Relaxed structures from a DFT study of interstitial Mn in MgO (Fm-3m)

They can include metastable forms and reference structures, such as a clean host or a free molecule. Learned potentials proposed many of the starting structures, and made any amorphous part.

A periodic cell (Mg39MnO39, charge +5, net moment 2 μB), relaxed in DD-RSH-CAM:
79
Lattice="-6.306 4.204 6.306 -6.306 -6.306 4.204 6.306 4.204 6.306" pbc="T T T"
Mg -1.702 -0.301 1.803
O -2.096 -2.131 2.12
O 0.13 -0.008 2.077
Mn -3.156 1.048 3.169
Mg -4.22 -4.255 4.049
O -2.029 0.136 4.078
Mg -2.101 -2.192 4.21
Mg 0.127 0.015 4.19
O 0.141 2.132 4.191
O -4.217 -2.185 4.255
Mg 2.139 2.133 4.37
Mg -4.617 -0.328 4.479
Mg -1.689 2.404 4.508
Mg -6.27 -4.212 6.298
O -4.178 -4.203 6.291
O -6.303 -2.123 6.305
O -2.136 -2.055 6.27
O -4.215 0.007 6.314
O -0.016 0.043 6.275
O -6.302 2.101 6.289
O -2.091 2.105 6.335
O 0.006 4.199 6.322
O -8.356 -4.34 6.424
Mg -4.184 -2.048 6.401
Mg -6.411 0.026 6.364
Mg -2.096 0.03 6.387
Mg -4.206 2.085 6.366
Mg 0.086 2.112 6.421
O 2.126 2.148 6.38
O -8.399 -2.078 8.391
O -4.179 -2.092 8.409
Mg -2.091 -2.1 8.395
Mg -6.217 -2.028 8.389
Mg -8.416 -0.004 8.395
O -6.311 -0.002 8.405
Mg -4.187 0.008 8.417
O -2.088 -0.003 8.403
Mg -0.011 -0.005 8.39
Mg -6.221 2.022 8.427
Mg 2.108 2.02 8.426
O -4.18 2.073 8.406
Mg -2.09 2.091 8.424
Mg -4.168 4.096 8.365
O -2.14 4.201 8.406
Mg -0.122 4.198 8.424
O 0.025 2.115 8.452
O 2.038 4.302 8.567
O -10.488 -2.138 10.447
Mg -4.206 -2.08 10.447
Mg -6.397 -0.025 10.441
Mg -2.112 -0.031 10.416
O 2.029 6.188 10.375
O -2.096 -2.109 10.481
O -8.462 -0.012 10.512
O -4.215 -0.013 10.487
O 0.001 -0.042 10.534
O -2.133 2.038 10.545
Mg -0.107 1.995 10.523
O -6.312 2.115 10.506
Mg -4.183 2.15 10.454
Mg -2.143 4.201 10.499
O -0.128 4.186 10.531
O -4.176 4.253 10.475
O -2.148 6.323 10.49
Mg -0.12 6.304 10.498
Mg -8.428 -2.053 10.565
Mg -4.591 0.31 12.315
Mg -8.376 0.008 12.613
O -6.411 0.012 12.586
O -4.21 2.146 12.589
Mg -6.399 2.205 12.595
Mg -2.106 2.195 12.604
Mg -4.211 4.214 12.616
O -2.136 4.215 12.618
Mg -2.109 6.253 12.564
O -6.285 2.083 14.668
Mg -4.2 2.168 14.665
O -4.218 4.199 14.683
Mg -6.216 2.088 16.711

A periodic cell (Mg39MnO39, charge +2, net moment 5 μB), relaxed in DD-RSH-CAM:
79
Lattice="-6.306 4.204 6.306 -6.306 -6.306 4.204 6.306 4.204 6.306" pbc="T T T"
O -2.095 -2.12 2.079
Mg -2.003 -0.085 2.064
O 0.042 -0.004 2.068
Mg -4.206 -4.243 4.178
O -4.247 -2.273 4.179
Mg -2.042 -2.186 4.182
Mg -4.736 -0.505 4.18
O -1.833 -0.239 4.178
Mg 0.111 -0.04 4.181
Mn -3.155 1.054 4.153
Mg 2.167 2.112 4.179
O 0.201 2.15 4.181
Mg -1.572 2.615 4.191
O -4.19 0.028 6.037
O -2.103 2.101 6.057
Mg -6.227 -4.234 6.277
O -4.176 -4.216 6.277
Mg -4.165 -2.162 6.278
O -6.304 -2.096 6.279
O -2.097 -2.115 6.276
Mg -2.012 -0.067 6.287
Mg -6.384 0.042 6.285
O 0.034 0.021 6.287
O -6.343 2.118 6.286
Mg 0.081 2.099 6.306
O 2.124 2.14 6.319
Mg -4.292 2.194 6.285
O -8.421 -4.222 6.527
O -2.117 0.039 8.342
O -4.177 2.096 8.335
O -2.12 4.18 8.345
Mg -2.107 -2.079 8.373
O -4.152 -2.032 8.358
O -8.361 -1.921 8.383
Mg -6.13 -1.931 8.368
O -6.232 0.046 8.354
Mg -4.159 0.048 8.379
Mg -0.012 0.003 8.375
Mg -8.402 0.051 8.384
Mg 2.117 2.046 8.382
Mg -6.281 2.103 8.389
Mg -2.121 2.108 8.37
O -0.028 2.111 8.395
Mg -4.19 4.209 8.372
Mg -0.077 4.22 8.36
O 2.109 4.22 8.616
O -10.513 -2.072 10.48
O -6.273 -2.098 10.475
Mg -4.182 -2.096 10.492
O -2.126 -2.084 10.53
Mg -0.018 -2.092 10.475
Mg -8.419 -2.033 10.488
O -8.385 -0.001 10.483
Mg -6.292 0.009 10.49
O -4.186 -0.027 10.523
Mg -2.144 -0.036 10.485
O -0.072 -0.035 10.513
Mg -0.176 1.941 10.498
O -2.152 2.043 10.509
O -6.23 2.051 10.48
Mg -4.196 2.093 10.491
O -4.178 4.194 10.48
Mg -2.164 4.206 10.483
O -0.199 4.17 10.482
O -2.125 6.329 10.489
Mg -0.107 6.359 10.481
O 1.839 6.56 10.483
Mg -8.409 0.004 12.58
O -6.338 -0.007 12.579
Mg -4.297 0.087 12.571
Mg -6.305 2.11 12.586
O -4.206 2.129 12.589
Mg -2.136 2.173 12.591
Mg -4.201 4.213 12.593
O -2.128 4.228 12.591
Mg -2.113 6.312 12.595
O -6.379 2.166 14.691
Mg -4.261 2.2 14.684
O -4.224 4.218 14.69

A periodic cell (Mg39MnO39, charge -1, net moment 4 μB), relaxed in HSE06:
79
Lattice="-6.306 4.204 6.306 -6.306 -6.306 4.204 6.306 4.204 6.306" pbc="T T T"
O -2.09 -2.148 2.109
Mg -2.013 -0.117 2.051
O 0.048 -0.052 2.101
Mg -4.201 -4.233 4.17
O -4.199 -2.142 4.228
Mg -2.107 -2.118 4.209
Mg 0.023 -0.014 4.202
O 0.124 2.102 4.246
Mg 2.139 2.099 4.217
Mg -4.261 -0.115 4.283
O -2.044 -0.048 4.264
O -4.413 1.993 4.449
Mg -1.74 2.215 4.562
Mg -6.217 -4.236 6.281
O -4.183 -4.217 6.296
O -6.292 -2.129 6.311
Mg -4.203 -2.131 6.319
O -2.135 -2.1 6.32
Mg -6.335 -0.026 6.305
O -4.211 -0.046 6.343
Mg -2.122 0.002 6.334
O -0.033 0.055 6.319
O -6.354 2.08 6.343
O 2.132 2.085 6.322
Mg -6.286 4.182 6.286
O -4.19 4.187 6.306
O 0.014 4.193 6.322
Mg 2.124 4.204 6.34
O 4.213 4.164 6.282
Mg -4.231 2.087 6.371
O -2.068 2.108 6.426
Mg 0.098 2.105 6.416
Mg -2.11 4.225 6.369
Mg -6.237 -2.084 8.396
O -4.182 -2.119 8.414
Mg -2.106 -2.119 8.419
Mg -8.43 -0.034 8.377
O -6.316 -0.016 8.376
Mg -4.2 -0.017 8.38
O -2.094 -0.018 8.41
Mg 0.021 -0.02 8.415
Mg -6.304 2.07 8.398
O -4.196 2.1 8.391
Mg -2.074 2.091 8.438
O 0.016 2.081 8.445
Mg 2.123 2.066 8.437
O 2.102 4.082 8.413
Mg -4.192 4.206 8.389
O -2.102 4.194 8.427
Mg 0.025 4.203 8.435
O -8.32 -2.087 8.489
Mn 3.057 5.961 9.351
Mg -6.429 -0.037 10.39
O -4.252 0.008 10.369
Mg -4.192 2.211 10.398
O -8.443 -0.008 10.497
Mg -2.089 -0.033 10.464
O 0.051 -0.03 10.465
O -6.318 2.066 10.491
O -2.114 2.078 10.505
Mg -0.008 2.057 10.525
O -4.191 4.239 10.465
Mg -2.098 4.183 10.52
O -0.031 4.157 10.522
O -2.109 6.289 10.516
Mg -0.055 6.284 10.518
Mg -4.668 0.43 12.156
O -1.834 -0.111 12.41
O -4.376 2.299 12.448
Mg -8.441 -0.006 12.614
O -6.452 0.011 12.566
Mg -2.131 2.01 12.627
Mg -6.427 2.224 12.62
Mg -4.203 4.233 12.6
O -2.113 4.169 12.606
Mg -2.1 6.277 12.614
Mg -4.186 2.015 14.669
O -6.315 2.086 14.693
O -4.195 4.176 14.696
